FeCoGaGe (P4/mmm)

FeCoGaGe was modelled from Co2AlGe (Fm-3m) by replacing Al by Ga, then making a 2 + 2 superlattice of Co and Fe (001) planes (on the ordered crystal's own axes).

PBEsol: plane-wave DFT (GPAW), gave the structure
MACE-MPA-0: machine-learned potential, relaxed for itself
r2SCAN: meta-GGA DFT (VASP), at the PBEsol geometry

Computing times, on virtual CPUs of a shared Intel Xeon server
Method | k-points | One run
PBEsol (GPAW) | 7×7×3 | 3 min on 8 CPUs
r2SCAN (VASP) | 7×7×3 | not given
MACE-MPA-0 | n/a | under 1 s on 1 CPU
PBEsol+DMFT (w2dynamics) | 8×8×4 | not given
One run is the wall time to compute the 16-atom cell from scratch, at fixed geometry with those k-points, plus any analysis of its bands, orbitals and charges, which differs between methods. DMFT's k-points and times are for primitive cells, which can have fewer atoms, and one run covers its bands and all the iterations of its loop.

The density of states is a broadened average over interpolated bands, and can be 20% or more from the value at the Fermi level itself. Bulk FeCoGaGe (2 + 2 superlattice) was computed with parallel spins. At its relaxed geometry under PBEsol, one antiparallel start ends within 15 meV per magnetic atom, so the true order is left open.

Property | PBEsol | MACE-MPA-0 | r2SCAN
Formation energy (eV/atom) | −0.186 | −0.104 | n/a
Spin moment per atom (μB) | 0.09 | n/a | 0.57
Volume per atom (Å³) | 11.69 | 11.97 | n/a
Bulk modulus (GPa) | n/a | 169 | n/a
Density of states within 0.4 eV of E_F (states/eV per atom) | 0.67 | n/a | 0.68

It has no band gap in PBEsol, and the states at the Fermi level are mainly Fe d and Co d. Dynamical mean-field theory (PBEsol+DMFT in w2dynamics; U = 7.3 eV and J = 0.88 eV on Co d; U = 6.6 eV and J = 0.82 eV on Fe d) describes the paramagnet at 600 K. Such results depend on U and J. The paramagnet is a Fermi liquid. It has a mass enhancement of 1.5 and no large unscreened d moment.

At 0 K, MACE-MPA-0 finds no imaginary vibration in a supercell of 64 atoms.

{"space_group": "P4/mmm (No. 123)", "abc_angstrom": [4.061, 4.061, 11.338], "angles": [90, 90, 90], "sites": [["Ga", "2g", 0, 0, 0.2496], ["Ga", "1c", 0.5, 0.5, 0], ["Ga", "1d", 0.5, 0.5, 0.5], ["Fe", "4i", 0, 0.5, 0.1268], ["Co", "4i", 0, 0.5, 0.3769], ["Ge", "2h", 0.5, 0.5, 0.2471], ["Ge", "1a", 0, 0, 0], ["Ge", "1b", 0, 0, 0.5]]}